Relaxed structures: W2B

In W2B, one W atom in 16 was replaced by Nb, Re or Bi. All runs used one cell of 24 atoms, in which the atoms and the lattice relaxed.

Nb substituting for W in W2B (I4/mcm), 1 in 16, relaxed in r2SCAN:
{"group": "Imm2", "cell": {"a": 7.883, "b": 9.544, "c": 7.877}, "sites": [["B", "8e", 0.2481, 0.1299, 0.7496], ["B", "8e", 0.2499, 0.1265, 0.2498], ["Nb", "2b", 0, 0.5, 0.3311], ["W", "2a", 0, 0, 0.3299], ["W", "2a", 0, 0, 0.6705], ["W", "2b", 0, 0.5, 0.6749], ["W", "4c", 0.1698, 0, 0.9998], ["W", "4c", 0.171, 0.5, 0.0008], ["W", "4d", 0, 0.2488, 0.169], ["W", "4d", 0, 0.2501, 0.8299], ["W", "8e", 0.1701, 0.25, 0.4993]]}

Nb substituting for W in W2B (I4/mcm), 1 in 16, relaxed in PBEsol:
{"group": "Imm2", "cell": {"a": 7.85, "b": 9.521, "c": 7.842}, "sites": [["B", "8e", 0.2481, 0.1291, 0.7496], ["B", "8e", 0.2499, 0.1261, 0.2498], ["Nb", "2b", 0, 0.5, 0.3313], ["W", "2a", 0, 0, 0.3299], ["W", "2a", 0, 0, 0.6703], ["W", "2b", 0, 0.5, 0.6744], ["W", "4c", 0.1697, 0, 0.9998], ["W", "4c", 0.1708, 0.5, 0.0007], ["W", "4d", 0, 0.249, 0.1691], ["W", "4d", 0, 0.2501, 0.8299], ["W", "8e", 0.1701, 0.25, 0.4993]]}

Nb substituting for W in W2B (I4/mcm), 1 in 16, relaxed in r2SCAN+SOC:
{"group": "Imm2", "cell": {"a": 7.889, "b": 9.526, "c": 7.883}, "sites": [["B", "8e", 0.2482, 0.1298, 0.7496], ["B", "8e", 0.25, 0.1264, 0.2499], ["Nb", "2b", 0, 0.5, 0.3311], ["W", "2a", 0, 0, 0.33], ["W", "2a", 0, 0, 0.6704], ["W", "2b", 0, 0.5, 0.6747], ["W", "4c", 0.1697, 0, 0.9999], ["W", "4c", 0.1709, 0.5, 0.0007], ["W", "4d", 0, 0.2487, 0.1689], ["W", "4d", 0, 0.2501, 0.83], ["W", "8e", 0.1701, 0.25, 0.4993]]}

Nb substituting for W in W2B (I4/mcm), 1 in 16, relaxed in HSE06:
{"group": "Imm2", "cell": {"a": 7.86, "b": 9.532, "c": 7.856}, "sites": [["B", "8e", 0.2483, 0.1293, 0.7496], ["B", "8e", 0.25, 0.1263, 0.2499], ["Nb", "2b", 0, 0.5, 0.331], ["W", "2a", 0, 0, 0.3299], ["W", "2a", 0, 0, 0.6703], ["W", "2b", 0, 0.5, 0.6751], ["W", "4c", 0.1698, 0, 0.9999], ["W", "4c", 0.1708, 0.5, 0.0008], ["W", "4d", 0, 0.2488, 0.1691], ["W", "4d", 0, 0.25, 0.8297], ["W", "8e", 0.1703, 0.2501, 0.4992]]}

Re substituting for W in W2B (I4/mcm), 1 in 16, relaxed in r2SCAN:
{"group": "Imm2", "cell": {"a": 7.864, "b": 9.485, "c": 7.861}, "sites": [["B", "8e", 0.2493, 0.3774, 0.2501], ["B", "8e", 0.2498, 0.125, 0.2504], ["Re", "2b", 0, 0.5, 0.3286], ["W", "2a", 0, 0, 0.3304], ["W", "2a", 0, 0, 0.6704], ["W", "2b", 0, 0.5, 0.6659], ["W", "4c", 0.1692, 0.5, 0.9986], ["W", "4c", 0.1695, 0, 0.0011], ["W", "4d", 0, 0.2506, 0.8305], ["W", "4d", 0, 0.2506, 0.1703], ["W", "8e", 0.1693, 0.2503, 0.5005]]}

Re substituting for W in W2B (I4/mcm), 1 in 16, relaxed in PBEsol:
{"group": "Imm2", "cell": {"a": 7.832, "b": 9.466, "c": 7.828}, "sites": [["B", "8e", 0.2492, 0.3773, 0.25], ["B", "8e", 0.2499, 0.1251, 0.2504], ["Re", "2b", 0, 0.5, 0.3287], ["W", "2a", 0, 0, 0.3304], ["W", "2a", 0, 0, 0.6703], ["W", "2b", 0, 0.5, 0.666], ["W", "4c", 0.1692, 0.5, 0.9986], ["W", "4c", 0.1695, 0, 0.0011], ["W", "4d", 0, 0.2505, 0.8305], ["W", "4d", 0, 0.2506, 0.1702], ["W", "8e", 0.1693, 0.2503, 0.5005]]}

Re substituting for W in W2B (I4/mcm), 1 in 16, relaxed in r2SCAN+SOC:
{"group": "Imm2", "cell": {"a": 7.868, "b": 9.471, "c": 7.863}, "sites": [["B", "8e", 0.2494, 0.3773, 0.2501], ["B", "8e", 0.2499, 0.125, 0.2503], ["Re", "2b", 0, 0.5, 0.3283], ["W", "2a", 0, 0, 0.3302], ["W", "2a", 0, 0, 0.6704], ["W", "2b", 0, 0.5, 0.6661], ["W", "4c", 0.1692, 0.5, 0.9987], ["W", "4c", 0.1695, 0, 0.001], ["W", "4d", 0, 0.2506, 0.1704], ["W", "4d", 0, 0.2506, 0.8305], ["W", "8e", 0.1695, 0.2503, 0.5006]]}

Re substituting for W in W2B (I4/mcm), 1 in 16, relaxed in HSE06:
{"group": "Imm2", "cell": {"a": 7.849, "b": 9.461, "c": 7.845}, "sites": [["B", "8e", 0.2495, 0.3775, 0.25], ["B", "8e", 0.2498, 0.1253, 0.2504], ["Re", "2b", 0, 0.5, 0.3282], ["W", "2a", 0, 0, 0.3301], ["W", "2a", 0, 0, 0.6706], ["W", "2b", 0, 0.5, 0.6657], ["W", "4c", 0.1692, 0.5, 0.9984], ["W", "4c", 0.1695, 0, 0.0013], ["W", "4d", 0, 0.2506, 0.8305], ["W", "4d", 0, 0.2509, 0.1704], ["W", "8e", 0.1694, 0.2503, 0.5007]]}

Bi substituting for W in W2B (I4/mcm), 1 in 16, relaxed in r2SCAN:
{"group": "Imm2", "cell": {"a": 8.009, "b": 9.537, "c": 7.902}, "sites": [["B", "8e", 0.2348, 0.1457, 0.7484], ["B", "8e", 0.249, 0.1282, 0.2475], ["Bi", "2b", 0, 0.5, 0.3387], ["W", "2a", 0, 0, 0.3304], ["W", "2a", 0, 0, 0.6736], ["W", "2b", 0, 0.5, 0.6792], ["W", "4c", 0.1617, 0, 0.0009], ["W", "4c", 0.1763, 0.5, 0.9998], ["W", "4d", 0, 0.2496, 0.1696], ["W", "4d", 0, 0.2564, 0.8326], ["W", "8e", 0.1701, 0.2477, 0.4971]]}

Bi substituting for W in W2B (I4/mcm), 1 in 16, relaxed in PBEsol:
{"group": "Imm2", "cell": {"a": 7.978, "b": 9.519, "c": 7.863}, "sites": [["B", "8e", 0.2347, 0.144, 0.7484], ["B", "8e", 0.2489, 0.1276, 0.2475], ["Bi", "2b", 0, 0.5, 0.3388], ["W", "2a", 0, 0, 0.3306], ["W", "2a", 0, 0, 0.673], ["W", "2b", 0, 0.5, 0.6794], ["W", "4c", 0.162, 0, 0.0009], ["W", "4c", 0.1759, 0.5, 0.9997], ["W", "4d", 0, 0.2497, 0.1696], ["W", "4d", 0, 0.2561, 0.8325], ["W", "8e", 0.1701, 0.2477, 0.4973]]}

Bi substituting for W in W2B (I4/mcm), 1 in 16, relaxed in r2SCAN+SOC:
{"group": "Imm2", "cell": {"a": 8.012, "b": 9.526, "c": 7.902}, "sites": [["B", "8e", 0.2344, 0.1453, 0.7484], ["B", "8e", 0.2493, 0.1284, 0.2476], ["Bi", "2b", 0, 0.5, 0.339], ["W", "2a", 0, 0, 0.3302], ["W", "2a", 0, 0, 0.6734], ["W", "2b", 0, 0.5, 0.6783], ["W", "4c", 0.1618, 0, 0.0011], ["W", "4c", 0.1759, 0.5, 0.9997], ["W", "4d", 0, 0.2499, 0.1696], ["W", "4d", 0, 0.2563, 0.8329], ["W", "8e", 0.17, 0.2476, 0.4971]]}

Bi substituting for W in W2B (I4/mcm), 1 in 16, relaxed in HSE06:
{"group": "Imm2", "cell": {"a": 7.985, "b": 9.515, "c": 7.883}, "sites": [["B", "8e", 0.235, 0.1452, 0.7486], ["B", "8e", 0.2492, 0.1274, 0.2475], ["Bi", "2b", 0, 0.5, 0.3386], ["W", "2a", 0, 0, 0.3301], ["W", "2a", 0, 0, 0.6738], ["W", "2b", 0, 0.5, 0.6787], ["W", "4c", 0.1616, 0, 0.0008], ["W", "4c", 0.1765, 0.5, 0.0004], ["W", "4d", 0, 0.2495, 0.1698], ["W", "4d", 0, 0.2565, 0.8323], ["W", "8e", 0.1703, 0.2475, 0.497]]}
